Relaxed structures: YIn3Te4

One point defect at a time was put into YIn3Te4: Y vacancy; In vacancy (site 2 of 2); Te vacancy (next to 3 In and 3 Y). The perfect cell has 32 atoms. Its lattice was held, and the atoms relaxed.

A neutral Y vacancy in YIn3Te4 (R-3m), 32-atom cell, relaxed in r2SCAN:
{"group": "R-3m", "cell": {"a": 8.796, "c": 46.508}, "sites": [["In", "3b", 0, 0, 0.5], ["In", "6c", 0, 0, 0.2564], ["In", "9d", 0, 0.5, 0.5], ["In", "18h", 0.0046, 0.5023, 0.7514], ["Te", "6c", 0, 0, 0.13], ["Te", "6c", 0, 0, 0.3714], ["Te", "18h", 0.0063, 0.5031, 0.8701], ["Te", "18h", 0.0074, 0.5037, 0.3735], ["Y", "9e", 0, 0.5, 0]]}

A neutral Y vacancy in YIn3Te4 (R-3m), 32-atom cell, relaxed in PBEsol:
{"group": "R-3m", "cell": {"a": 8.615, "c": 45.856}, "sites": [["In", "3b", 0, 0, 0.5], ["In", "6c", 0, 0, 0.2551], ["In", "9d", 0, 0.5, 0.5], ["In", "18h", 0.0047, 0.5023, 0.7516], ["Te", "6c", 0, 0, 0.1291], ["Te", "6c", 0, 0, 0.3725], ["Te", "18h", 0.0037, 0.5019, 0.3737], ["Te", "18h", 0.0054, 0.5027, 0.8715], ["Y", "9e", 0, 0.5, 0]]}

A neutral In vacancy (site 2 of 2) in YIn3Te4 (R-3m), 32-atom cell, relaxed in r2SCAN:
{"group": "R3m", "cell": {"a": 8.796, "c": 46.508}, "sites": [["In", "3a", 0, 0, 0.2465], ["In", "3a", 0, 0, 0.4994], ["In", "9b", 0.0001, 0.5, 0.2471], ["In", "9b", 0.0016, 0.5008, 0.5006], ["In", "9b", 0.0026, 0.5013, 0.7511], ["Te", "3a", 0, 0, 0.1325], ["Te", "3a", 0, 0, 0.3704], ["Te", "3a", 0, 0, 0.6272], ["Te", "3a", 0, 0, 0.8718], ["Te", "9b", 0.0006, 0.5003, 0.8716], ["Te", "9b", 0.167, 0.3339, 0.4662], ["Te", "9b", 0.1673, 0.3345, 0.7035], ["Te", "9b", 0.1675, 0.335, 0.9604], ["Y", "3a", 0, 0, 0.9994], ["Y", "9b", 0.1674, 0.3348, 0.3329]]}

A neutral In vacancy (site 2 of 2) in YIn3Te4 (R-3m), 32-atom cell, relaxed in PBEsol:
{"group": "R3m", "cell": {"a": 8.615, "c": 45.856}, "sites": [["In", "3a", 0, 0, 0.2465], ["In", "3a", 0, 0, 0.4985], ["In", "9b", 0.0001, 0.5001, 0.2473], ["In", "9b", 0.0013, 0.5007, 0.5004], ["In", "9b", 0.0022, 0.5011, 0.7515], ["Te", "3a", 0, 0, 0.1311], ["Te", "3a", 0, 0, 0.3714], ["Te", "3a", 0, 0, 0.6266], ["Te", "3a", 0, 0, 0.8725], ["Te", "9b", 0.1669, 0.3338, 0.2054], ["Te", "9b", 0.1673, 0.3345, 0.7046], ["Te", "9b", 0.1675, 0.3351, 0.9598], ["Te", "9b", 0.1676, 0.3352, 0.4647], ["Y", "3a", 0, 0, 0.9998], ["Y", "9b", 0.1674, 0.3347, 0.3332]]}

A neutral Te vacancy (next to 3 In and 3 Y) in YIn3Te4 (R-3m), 32-atom cell, relaxed in r2SCAN:
31
Lattice="8.7962 0 0 4.3981 -7.6177 0 -4.3981 2.5392 -15.5025" pbc="T T T"
Y 0.126 -5.059 -15.363
Y 4.27 -5.009 -15.394
Y 2.241 -1.395 -15.363
Y 6.632 -1.294 -15.302
Te 0.058 -2.577 -13.543
Te 4.403 -2.564 -13.526
Te -2.179 1.271 -13.526
In 3.091 0.75 -12.127
In 6.547 -3.844 -11.426
In 0.001 0.054 -11.426
In 2.215 -3.822 -11.32
Te 6.662 -1.312 -9.777
Te 8.824 -5.282 -9.696
Te 2.385 -1.199 -9.696
Te 4.422 -5.097 -9.553
In 0.015 -2.553 -8.032
In 4.459 -2.535 -7.815
In 2.256 1.232 -7.783
In 6.62 1.208 -7.815
Te 2.204 -3.816 -6.13
Te 6.677 -3.834 -6.087
Te 0.057 -0.063 -6.087
Te 4.465 -0.043 -6.027
In 4.392 -5.08 -4.25
In 8.883 -5.078 -4.129
In 2.238 -1.352 -4.129
In 6.667 -1.315 -3.996
Te 6.591 -6.349 -1.665
Te 11.02 -6.443 -1.452
Te 4.489 -2.521 -1.452
Te 8.794 -2.542 -1.478

A neutral Te vacancy (next to 3 In and 3 Y) in YIn3Te4 (R-3m), 32-atom cell, relaxed in PBEsol:
31
Lattice="8.6149 0 0 4.3075 -7.4607 0 -4.3075 2.4869 -15.2852" pbc="T T T"
Y 0.068 -4.966 -15.14
Y 4.201 -4.917 -15.143
Y 2.177 -1.313 -15.14
Y 6.479 -1.258 -15.129
Te 0.026 -2.507 -13.347
Te 4.308 -2.473 -13.317
Te -2.169 1.229 -13.317
In 3.121 0.68 -12.098
In 6.417 -3.822 -11.303
In 0.053 0.078 -11.303
In 2.154 -3.735 -11.201
Te 6.52 -1.282 -9.65
Te 8.652 -5.203 -9.582
Te 2.367 -1.167 -9.582
Te 4.308 -4.979 -9.414
In 0.052 -2.522 -7.954
In 4.386 -2.479 -7.663
In 2.192 1.217 -7.66
In 6.49 1.164 -7.663
Te 2.164 -3.741 -5.979
Te 6.563 -3.745 -5.964
Te 0.059 -0.088 -5.964
Te 4.346 -0.027 -5.897
In 4.322 -4.987 -4.107
In 8.699 -4.969 -3.969
In 2.188 -1.325 -3.969
In 6.513 -1.278 -3.917
Te 6.452 -6.216 -1.646
Te 8.601 -2.483 -1.564
Te 10.771 -6.298 -1.532
Te 4.375 -2.455 -1.532
